Relaxed structures: PbGeSSe

Shear strain was applied to PbGeSSe between [001] and [100]. The strain is the decrease of the right angle between them, in hundredths of a radian. Indices refer to the conventional cell of the ordered crystal (Pmn21). On the tetragonal axes of the simpler crystal in which Ge and Se aren't told apart, [001] is of the type <100> and [100] is of the type <100>. Only the atoms relaxed in the strained cells.

PbGeSSe (Pmn21), +1.5% shear strain between [001] and [100], relaxed in PBEsol (GPAW):
{"group": "Pc", "cell": {"a": 4.025, "b": 11.549, "c": 5.709, "beta": 133.96}, "sites": [["Ge", "2a", 0.2854, 0.3713, 0.7793], ["Pb", "2a", 0.2687, 0.1277, 0.2642], ["S", "2a", 0.2447, 0.1449, 0.7462], ["Se", "2a", 0.2011, 0.3817, 0.2103]]}

PbGeSSe (Pmn21), +3% shear strain between [001] and [100], relaxed in PBEsol (GPAW):
{"group": "Pc", "cell": {"a": 4.025, "b": 11.549, "c": 5.666, "beta": 133.52}, "sites": [["Ge", "2a", 0.2897, 0.3714, 0.7781], ["Pb", "2a", 0.2739, 0.1276, 0.265], ["S", "2a", 0.2429, 0.1449, 0.7457], ["Se", "2a", 0.1935, 0.3817, 0.2112]]}

PbGeSSe (Pmn21), +4.5% shear strain between [001] and [100], relaxed in PBEsol (GPAW):
{"group": "Pc", "cell": {"a": 4.025, "b": 11.549, "c": 5.623, "beta": 133.08}, "sites": [["Ge", "2a", 0.2924, 0.3715, 0.7773], ["Pb", "2a", 0.2791, 0.1275, 0.2666], ["S", "2a", 0.2408, 0.1452, 0.7449], ["Se", "2a", 0.1876, 0.3817, 0.2113]]}
